Hexagonal TmEuNi8B2 from first principles

The starting structure is that of TmNi4B (P6/mmm), with the Tm on one of its sites replaced by Eu.

VASP relaxed the atoms and the lattice in PBE+U, with PBE PAW potentials (B, Ni_pv, Eu, Tm_3), a 520 eV cutoff, Gaussian smearing of 0.1 eV, U = 6 eV on Eu f and 6×6×4 k-points along the computed cell's own vectors. The spins are collinear and spin–orbit coupling is left out, so no moment has an orbital part. An atom's moment is the part within a sphere round it, so the atoms' moments needn't add up to the cell's.

Computing times, on virtual CPUs of a shared server
Method | k-points | Work | Runs | Total CPU time
PBE+U (VASP) | 6×6×4 | 1 cell of 12 atoms, relaxed | 6 | 88 h
A total includes any relaxation, mostly from another method's geometry, and further runs for band edges, spin states, other properties or references, whose cells and meshes can differ.

The 4f electrons of Tm are frozen in the core, as in Tm³⁺, so no computed moment includes theirs. By Hund's rules the free ion has 7 μB, from spin and orbit together, and a crystal's field can lower that. The PBE+U formation energy is against the pure elements, each relaxed by the same method, and has no fitted corrections. In a test on known compounds, such values lay typically 0.05 eV per atom from measured enthalpies, and over 0.18 in one case of ten. It doesn't show whether the crystal is stable against other compounds.

The crystal is hexagonal (P6/mmm). Its 12-atom cell in JSON:
{"lattice_angstrom": [[5.0146, 0.0, 0.0], [-2.5073, 4.3428, 0.0], [0.0, 0.0, 6.8982]], "species": ["B", "B", "Ni", "Ni", "Ni", "Ni", "Ni", "Ni", "Ni", "Ni", "Eu", "Tm"], "fractional": [[0.6667, 0.3333, 0.5], [0.3333, 0.6667, 0.5], [0.0, 0.5, 0.2911], [0.5, 0.5, 0.2911], [0.5, 0.5, 0.7089], [0.5, 0.0, 0.7089], [0.0, 0.5, 0.7089], [0.6667, 0.3333, 0.0], [0.3333, 0.6667, 0.0], [0.5, 0.0, 0.2911], [0.0, 0.0, 0.5], [0.0, 0.0, 0.0]]}

Spin moments in μB, without the 4f electrons of Tm, in the same order of atoms:
PBE+U: −0.01 −0.01 −0.01 −0.01 −0.01 −0.01 −0.01 0.00 0.00 −0.01 6.64 0.04

Property | Method and value
Net spin moment of the 12-atom cell, without the 4f electrons of Tm | PBE+U gives 7.00 μB
Formation energy | PBE+U gives −0.355 eV/atom
Volume | PBE+U gives 12.52 Å³ per atom

In PBE+U the state given has parallel spins, and no gap or one of under 0.1 eV. Its spins started with sizes of 1.5 μB on Ni and 7 μB on Eu. The crystal was first relaxed from a start with the spin of Eu opposed to those of the 3d metals, and one other pattern of signs was then tried at that geometry. That ended with much the same moments as the first. An order that wasn't tried may lie lower. The relaxation kept the symmetry of the atoms and their starting spins. Any distortions of under 0.02 Å were then averaged out.